Trigonal Au2In6Sn from first principles

This crystal was derived from Au2In6Sn (P-3m1; itself made from AuIn2 by substitution) by rearranging the Sn and Au atoms into a pattern of space group P3m1.

How was it computed?
We optimised the atoms and lattice with plane-wave r2SCAN in VASP, keeping the symmetry. For comparison we relaxed it with PBEsol (Quantum ESPRESSO).

Computing times, on virtual CPUs of a shared server
Method | k-points | One run
r2SCAN (VASP) | 7×7×1 | not given
r2SCAN (GPAW) | 7×7×1 | 4.7 min on 8 CPUs
PBEsol (Quantum ESPRESSO) | 7×7×1 | not given
LAK (VASP) | 7×7×1 | not given
One run is the wall time to compute the 18-atom cell from scratch, at fixed geometry with those k-points, plus any analysis of its bands, orbitals and charges, which differs between methods.

The density of states is a broadened average over interpolated bands, and can be 20% or more from the value at the Fermi level itself. The k-mesh alone can make changes of about 3% in the density of states, so its trend here is hardly resolved.

Where are the atoms?
data_Au2In6Sn
_symmetry_space_group_name_H-M 'P-3m1'
_symmetry_Int_Tables_number 164
_cell_length_a 4.706
_cell_length_b 4.706
_cell_length_c 24.198
_cell_angle_alpha 90
_cell_angle_beta 90
_cell_angle_gamma 120
loop_
_atom_site_label
_atom_site_fract_x
_atom_site_fract_y
_atom_site_fract_z
In1 0.6667 0.3333 0.038
In2 0.3333 0.6667 0.4618
In3 0 0 0.3827
In4 0 0 0.1171
In5 0.6667 0.3333 0.3073
In6 0.3333 0.6667 0.2276
Sn1 0.6667 0.3333 0.1733
Au1 0.3333 0.6667 0.3445
Au2 0 0 0
Au3 0 0 0.5

What does the calculation predict?
Property | Method and value
Formation energy (eV/atom) | r2SCAN gives −0.191, PBEsol gives −0.144
Volume per atom (Å³) | r2SCAN gives 25.79, PBEsol gives 25.28
Density of states within 0.4 eV of E_F (states/eV per atom) | r2SCAN gives 0.32, PBEsol gives 0.34

It has no band gap in r2SCAN. With 10×10×2 k-points in place of 7×7×1, r2SCAN gives a density of states within 0.4 eV of E_F of 0.35 states/eV per atom.

What is known of its stability?
At 0 K, the machine-learned potential PET-MAD-S 1.6 finds almost no stiffness against one strain. In r2SCAN another ordering, of space group P-3m1, lies 4 meV/atom lower.